Relaxed structures: TiSnPtS6

Hydrostatic pressure was applied to TiSnPtS6. The atoms and the lattice relaxed at each pressure.

TiSnPtS6 (R3), relaxed in LDA (GPAW):
{"group": "R3", "cell": {"a": 6.063, "c": 16.512}, "sites": [["Pt", "3a", 0, 0, 0.6671], ["S", "9b", 0.0014, 0.3638, 0.4167], ["S", "9b", 0.0021, 0.6813, 0.5837], ["Sn", "3a", 0, 0, 0.3442], ["Ti", "3a", 0, 0, 0.9874]]}

TiSnPtS6 (R3), relaxed in r2SCAN+D3(BJ)+SOC (our DFT code):
{"group": "R3", "cell": {"a": 6.125, "c": 17.277}, "sites": [["Pt", "3a", 0, 0, 0.667], ["S", "9b", 0.0045, 0.3586, 0.4135], ["S", "9b", 0.0052, 0.6827, 0.5869], ["Sn", "3a", 0, 0, 0.3397], ["Ti", "3a", 0, 0, 0.9923]]}

TiSnPtS6 (R3), relaxed in SCAN+rVV10 (VASP):
{"group": "R3", "cell": {"a": 6.124, "c": 17.255}, "sites": [["Pt", "3a", 0, 0, 0.6666], ["S", "9b", 0.0071, 0.6854, 0.5869], ["S", "9b", 0.0074, 0.3601, 0.4132], ["Sn", "3a", 0, 0, 0.3385], ["Ti", "3a", 0, 0, 0.9947]]}

TiSnPtS6 (R3), relaxed in rev-vdW-DF2 (CP2K):
{"group": "R3", "cell": {"a": 6.191, "c": 17.038}, "sites": [["Pt", "3a", 0, 0, 0.6671], ["S", "9b", 0.0015, 0.3654, 0.4156], ["S", "9b", 0.0067, 0.6846, 0.5847], ["Sn", "3a", 0, 0, 0.3442], ["Ti", "3a", 0, 0, 0.9878]]}

TiSnPtS6 (R3), at 2 GPa, relaxed in r2SCAN+D3(BJ) (our DFT code):
{"group": "R3", "cell": {"a": 6.088, "c": 16.55}, "sites": [["Pt", "3a", 0, 0, 0.6669], ["S", "9b", 0.0037, 0.3576, 0.417], ["S", "9b", 0.0055, 0.6823, 0.5832], ["Sn", "3a", 0, 0, 0.339], ["Ti", "3a", 0, 0, 0.9934]]}

TiSnPtS6 (R3), at 2 GPa, relaxed in rVV10 (our DFT code):
{"group": "R3", "cell": {"a": 6.205, "c": 16.428}, "sites": [["Pt", "3a", 0, 0, 0.6672], ["S", "9b", 0.0055, 0.6815, 0.5818], ["S", "9b", 0.0273, 0.3334, 0.752], ["Sn", "3a", 0, 0, 0.3432], ["Ti", "3a", 0, 0, 0.9885]]}

TiSnPtS6 (R3), at 2 GPa, relaxed in LDA (GPAW):
{"group": "R3", "cell": {"a": 6.043, "c": 15.687}, "sites": [["Pt", "3a", 0, 0, 0.6668], ["S", "9b", 0.002, 0.3605, 0.421], ["S", "9b", 0.0062, 0.683, 0.5791], ["Sn", "3a", 0, 0, 0.3405], ["Ti", "3a", 0, 0, 0.9923]]}

TiSnPtS6 (R3), at 2 GPa, relaxed in r2SCAN+D3(BJ)+SOC (our DFT code):
{"group": "R3", "cell": {"a": 6.087, "c": 16.555}, "sites": [["Pt", "3a", 0, 0, 0.3331], ["S", "9b", 0.0157, 0.6721, 0.0834], ["S", "9b", 0.0243, 0.3371, 0.9164], ["Sn", "3a", 0, 0, 0.661], ["Ti", "3a", 0, 0, 0.0066]]}

TiSnPtS6 (R3), at 2 GPa, relaxed in SCAN+rVV10 (VASP):
{"group": "R3", "cell": {"a": 6.087, "c": 16.61}, "sites": [["Pt", "3a", 0, 0, 0.3332], ["S", "9b", 0.0171, 0.6713, 0.0828], ["S", "9b", 0.0273, 0.3387, 0.917], ["Sn", "3a", 0, 0, 0.6601], ["Ti", "3a", 0, 0, 0.0073]]}

TiSnPtS6 (R3), at 2 GPa, relaxed in HSE06+D3(BJ) (our DFT code):
{"group": "R3", "cell": {"a": 6.019, "c": 16.092}, "sites": [["Pt", "3a", 0, 0, 0.6668], ["S", "9b", 0.0039, 0.3555, 0.419], ["S", "9b", 0.0081, 0.6837, 0.581], ["Sn", "3a", 0, 0, 0.3363], ["Ti", "3a", 0, 0, 0.997]]}

TiSnPtS6 (R3), at 2 GPa, relaxed in rev-vdW-DF2 (CP2K):
{"group": "R3", "cell": {"a": 6.153, "c": 16.336}, "sites": [["Pt", "3a", 0, 0, 0.3329], ["S", "9b", 0.0177, 0.6739, 0.0856], ["S", "9b", 0.0303, 0.334, 0.9142], ["Sn", "3a", 0, 0, 0.657], ["Ti", "3a", 0, 0, 0.0107]]}

TiSnPtS6 (R3), at 4 GPa, relaxed in r2SCAN+D3(BJ) (our DFT code):
{"group": "R3", "cell": {"a": 6.056, "c": 16.098}, "sites": [["Pt", "3a", 0, 0, 0.3332], ["S", "9b", 0.0155, 0.6727, 0.0859], ["S", "9b", 0.0232, 0.3364, 0.914], ["Sn", "3a", 0, 0, 0.6618], ["Ti", "3a", 0, 0, 0.0053]]}

TiSnPtS6 (R3), at 4 GPa, relaxed in rVV10 (our DFT code):
{"group": "R3", "cell": {"a": 6.171, "c": 15.999}, "sites": [["Pt", "3a", 0, 0, 0.3328], ["S", "9b", 0.0006, 0.3596, 0.5792], ["S", "9b", 0.0148, 0.673, 0.0873], ["Sn", "3a", 0, 0, 0.6582], ["Ti", "3a", 0, 0, 0.0097]]}

TiSnPtS6 (R3), at 4 GPa, relaxed in LDA (GPAW):
{"group": "R3", "cell": {"a": 6.044, "c": 15.084}, "sites": [["Pt", "3a", 0, 0, 0.3334], ["S", "9b", 0.0199, 0.6788, 0.0907], ["S", "9b", 0.0235, 0.3363, 0.9096], ["Sn", "3a", 0, 0, 0.6656], ["Ti", "3a", 0, 0, 0.0001]]}

TiSnPtS6 (R3), at 4 GPa, relaxed in r2SCAN+D3(BJ)+SOC (our DFT code):
{"group": "R3", "cell": {"a": 6.056, "c": 16.104}, "sites": [["Pt", "3a", 0, 0, 0.3332], ["S", "9b", 0.0156, 0.6727, 0.0858], ["S", "9b", 0.0232, 0.3365, 0.9141], ["Sn", "3a", 0, 0, 0.6618], ["Ti", "3a", 0, 0, 0.0053]]}

TiSnPtS6 (R3), at 4 GPa, relaxed in SCAN+rVV10 (VASP):
{"group": "R3", "cell": {"a": 6.056, "c": 16.171}, "sites": [["Pt", "3a", 0, 0, 0.6671], ["S", "9b", 0.004, 0.3598, 0.4186], ["S", "9b", 0.004, 0.6831, 0.5816], ["Sn", "3a", 0, 0, 0.3399], ["Ti", "3a", 0, 0, 0.9924]]}

TiSnPtS6 (R3), at 4 GPa, relaxed in HSE06+D3(BJ) (our DFT code):
{"group": "R3", "cell": {"a": 5.989, "c": 15.723}, "sites": [["Pt", "3a", 0, 0, 0.6668], ["S", "9b", 0.0028, 0.3551, 0.421], ["S", "9b", 0.0075, 0.6829, 0.5789], ["Sn", "3a", 0, 0, 0.3365], ["Ti", "3a", 0, 0, 0.997]]}

TiSnPtS6 (R3), at 4 GPa, relaxed in rev-vdW-DF2 (CP2K):
{"group": "R3", "cell": {"a": 6.127, "c": 15.826}, "sites": [["Pt", "3a", 0, 0, 0.333], ["S", "9b", 0.0187, 0.6763, 0.0884], ["S", "9b", 0.0278, 0.334, 0.9116], ["Sn", "3a", 0, 0, 0.66], ["Ti", "3a", 0, 0, 0.007]]}

TiSnPtS6 (R3), at 6 GPa, relaxed in r2SCAN+D3(BJ) (our DFT code):
{"group": "R3", "cell": {"a": 6.029, "c": 15.76}, "sites": [["Pt", "3a", 0, 0, 0.6668], ["S", "9b", 0.0026, 0.3556, 0.4211], ["S", "9b", 0.0066, 0.6821, 0.5789], ["Sn", "3a", 0, 0, 0.3374], ["Ti", "3a", 0, 0, 0.9959]]}

TiSnPtS6 (R3), at 6 GPa, relaxed in rVV10 (our DFT code):
{"group": "R3", "cell": {"a": 6.148, "c": 15.609}, "sites": [["Pt", "3a", 0, 0, 0.6668], ["S", "9b", 0.0001, 0.356, 0.4228], ["S", "9b", 0.0068, 0.6567, 0.2438], ["Sn", "3a", 0, 0, 0.3371], ["Ti", "3a", 0, 0, 0.9962]]}

TiSnPtS6 (R3), at 6 GPa, relaxed in LDA (GPAW):
{"group": "R3", "cell": {"a": 6.019, "c": 14.804}, "sites": [["Pt", "3a", 0, 0, 0.3334], ["S", "9b", 0.019, 0.6784, 0.0925], ["S", "9b", 0.0232, 0.3349, 0.9079], ["Sn", "3a", 0, 0, 0.6651], ["Ti", "3a", 0, 0, 0.0006]]}

TiSnPtS6 (R3), at 6 GPa, relaxed in r2SCAN+D3(BJ)+SOC (our DFT code):
{"group": "R3", "cell": {"a": 6.028, "c": 15.769}, "sites": [["Pt", "3a", 0, 0, 0.6668], ["S", "9b", 0.0027, 0.3556, 0.421], ["S", "9b", 0.0066, 0.6822, 0.579], ["Sn", "3a", 0, 0, 0.3374], ["Ti", "3a", 0, 0, 0.9959]]}

TiSnPtS6 (R3), at 6 GPa, relaxed in SCAN+rVV10 (VASP):
{"group": "R3", "cell": {"a": 6.031, "c": 15.808}, "sites": [["Pt", "3a", 0, 0, 0.6666], ["S", "9b", 0.0046, 0.358, 0.4204], ["S", "9b", 0.0064, 0.684, 0.5795], ["Sn", "3a", 0, 0, 0.3373], ["Ti", "3a", 0, 0, 0.9963]]}

TiSnPtS6 (R3), at 6 GPa, relaxed in HSE06+D3(BJ) (our DFT code):
{"group": "R3", "cell": {"a": 5.962, "c": 15.436}, "sites": [["Pt", "3a", 0, 0, 0.6668], ["S", "9b", 0.0018, 0.3547, 0.4226], ["S", "9b", 0.0072, 0.6823, 0.5773], ["Sn", "3a", 0, 0, 0.3366], ["Ti", "3a", 0, 0, 0.997]]}

TiSnPtS6 (R3), at 6 GPa, relaxed in rev-vdW-DF2 (CP2K):
{"group": "R3", "cell": {"a": 6.1, "c": 15.48}, "sites": [["Pt", "3a", 0, 0, 0.3331], ["S", "9b", 0.0194, 0.678, 0.0904], ["S", "9b", 0.0258, 0.3338, 0.9097], ["Sn", "3a", 0, 0, 0.6624], ["Ti", "3a", 0, 0, 0.0041]]}

TiSnPtS6 (R3), at 8 GPa, relaxed in r2SCAN+D3(BJ) (our DFT code):
{"group": "R3", "cell": {"a": 6.004, "c": 15.49}, "sites": [["Pt", "3a", 0, 0, 0.6667], ["S", "9b", 0.0019, 0.3548, 0.4225], ["S", "9b", 0.0069, 0.6819, 0.5774], ["Sn", "3a", 0, 0, 0.3368], ["Ti", "3a", 0, 0, 0.9967]]}

TiSnPtS6 (R3), at 8 GPa, relaxed in rVV10 (our DFT code):
{"group": "R3", "cell": {"a": 6.12, "c": 15.362}, "sites": [["Pt", "3a", 0, 0, 0.6668], ["S", "9b", 0.0063, 0.6563, 0.2424], ["S", "9b", 0.0221, 0.3338, 0.7575], ["Sn", "3a", 0, 0, 0.3363], ["Ti", "3a", 0, 0, 0.9973]]}

TiSnPtS6 (R3), at 8 GPa, relaxed in LDA (GPAW):
{"group": "R3", "cell": {"a": 5.994, "c": 14.606}, "sites": [["Pt", "3a", 0, 0, 0.6666], ["S", "9b", 0.0006, 0.3559, 0.4268], ["S", "9b", 0.0067, 0.6548, 0.2396], ["Sn", "3a", 0, 0, 0.3349], ["Ti", "3a", 0, 0, 0.9995]]}

TiSnPtS6 (R3), at 8 GPa, relaxed in r2SCAN+D3(BJ)+SOC (our DFT code):
{"group": "R3", "cell": {"a": 6.003, "c": 15.501}, "sites": [["Pt", "3a", 0, 0, 0.6667], ["S", "9b", 0.002, 0.3549, 0.4225], ["S", "9b", 0.0069, 0.682, 0.5774], ["Sn", "3a", 0, 0, 0.3369], ["Ti", "3a", 0, 0, 0.9966]]}

TiSnPtS6 (R3), at 8 GPa, relaxed in SCAN+rVV10 (VASP):
{"group": "R3", "cell": {"a": 6.004, "c": 15.577}, "sites": [["Pt", "3a", 0, 0, 0.6669], ["S", "9b", 0.003, 0.3573, 0.4217], ["S", "9b", 0.0058, 0.6834, 0.5783], ["Sn", "3a", 0, 0, 0.3378], ["Ti", "3a", 0, 0, 0.9952]]}

TiSnPtS6 (R3), at 8 GPa, relaxed in HSE06+D3(BJ) (our DFT code):
{"group": "R3", "cell": {"a": 5.94, "c": 15.186}, "sites": [["Pt", "3a", 0, 0, 0.3332], ["S", "9b", 0.0153, 0.6739, 0.0908], ["S", "9b", 0.0209, 0.3343, 0.9094], ["Sn", "3a", 0, 0, 0.6635], ["Ti", "3a", 0, 0, 0.0028]]}

TiSnPtS6 (R3), at 8 GPa, relaxed in rev-vdW-DF2 (CP2K):
{"group": "R3", "cell": {"a": 6.075, "c": 15.212}, "sites": [["Pt", "3a", 0, 0, 0.3332], ["S", "9b", 0.0197, 0.6791, 0.092], ["S", "9b", 0.0243, 0.3334, 0.9082], ["Sn", "3a", 0, 0, 0.664], ["Ti", "3a", 0, 0, 0.0023]]}
